Relaxed structures: MgZn2O3

In MgZn2O3, one Zn atom in 12 (site 2 of 4) was replaced by Al or Ga. All runs used one cell of 36 atoms, in which the atoms and the lattice relaxed.

MgZn2O3 (Cm), relaxed in PBE (VASP):
{"group": "Cm", "cell": {"a": 10.846, "b": 3.276, "c": 9.193, "beta": 115.21}, "sites": [["Mg", "2a", 0.1689, 0.5, 0.3355], ["Mg", "2a", 0.3346, 0, 0.1669], ["O", "2a", 0.0015, 0.5, 0.1292], ["O", "2a", 0.1668, 0, 0.4558], ["O", "2a", 0.168, 0, 0.9602], ["O", "2a", 0.3311, 0.5, 0.2879], ["O", "2a", 0.3333, 0.5, 0.7927], ["O", "2a", 0.4989, 0, 0.6233], ["Zn", "2a", 0.0009, 0, 0.0019], ["Zn", "2a", 0.1648, 0.5, 0.8329], ["Zn", "2a", 0.3321, 0, 0.6667], ["Zn", "2a", 0.4992, 0.5, 0.4969]]}

Al substituting for Zn (site 2 of 4) in MgZn2O3 (Cm), 1 in 12, relaxed in PBE (VASP):
36
Lattice="5.4202 -4.9117 0.0054 -5.4202 -4.9117 -0.0054 3.9336 0 -8.3151" pbc="T T T"
Zn 3.932 -6.558 -8.298
Zn -1.481 -4.912 -8.308
Zn 3.932 -3.265 -8.298
O 3.424 -8.193 -7.229
O 3.462 -4.912 -7.225
O 3.424 -1.63 -7.229
Mg 1.48 -8.172 -6.923
Mg 1.494 -4.912 -6.931
Mg 1.48 -1.652 -6.923
O 0.945 -6.541 -5.914
O 0.945 -3.283 -5.914
O 6.483 -4.912 -5.745
Mg -0.995 -6.542 -5.53
Mg 4.444 -4.912 -5.507
Mg -0.995 -3.282 -5.53
O 3.956 -6.555 -4.53
O -1.671 -4.912 -4.517
O 3.956 -3.268 -4.53
Zn 1.978 -6.549 -4.191
Al 7.391 -4.912 -4.165
Zn 1.978 -3.274 -4.191
O 1.53 -8.338 -3.234
O 1.449 -4.912 -3.156
O 1.53 -1.485 -3.234
Zn 4.916 -6.533 -2.771
Zn -0.515 -4.912 -2.75
Zn 4.916 -3.29 -2.771
O -0.976 -6.565 -1.746
O 4.435 -4.912 -1.725
O -0.976 -3.258 -1.746
Zn 2.459 -8.186 -1.382
Zn 2.445 -4.912 -1.397
Zn 2.459 -1.638 -1.382
O 1.979 -6.549 -0.324
O -3.434 -4.912 -0.339
O 1.979 -3.274 -0.324

Ga substituting for Zn (site 2 of 4) in MgZn2O3 (Cm), 1 in 12, relaxed in PBE (VASP):
36
Lattice="5.4354 -4.9247 0.0079 -5.4354 -4.9247 -0.0079 3.9409 0 -8.332" pbc="T T T"
Zn 3.94 -6.572 -8.315
Zn -1.492 -4.925 -8.327
Zn 3.94 -3.277 -8.315
O 3.439 -8.213 -7.247
O 3.458 -4.925 -7.248
O 3.439 -1.637 -7.247
Mg 1.489 -8.189 -6.952
Mg 1.492 -4.925 -6.95
Mg 1.489 -1.66 -6.952
O 0.959 -6.561 -5.935
O 0.959 -3.289 -5.935
O 6.459 -4.925 -5.836
Mg -0.984 -6.572 -5.553
Mg -0.984 -3.277 -5.553
Mg 4.442 -4.925 -5.53
O 3.965 -6.569 -4.54
O -1.584 -4.925 -4.535
O 3.965 -3.28 -4.54
Zn 1.983 -6.551 -4.206
Zn 1.983 -3.299 -4.206
Ga 1.974 0 -4.173
O 1.505 -8.285 -3.193
O 1.462 -4.925 -3.153
O 1.505 -1.565 -3.193
Zn 4.903 -6.559 -2.768
Zn 4.903 -3.29 -2.768
Zn -0.503 -4.925 -2.747
O -0.989 -6.575 -1.74
O 4.442 -4.925 -1.724
O -0.989 -3.275 -1.74
Zn 2.45 -4.925 -1.393
Zn -2.973 -3.281 -1.376
Zn 2.462 -1.644 -1.368
O 1.981 -6.563 -0.323
O -3.45 -4.925 -0.337
O 1.981 -3.286 -0.323
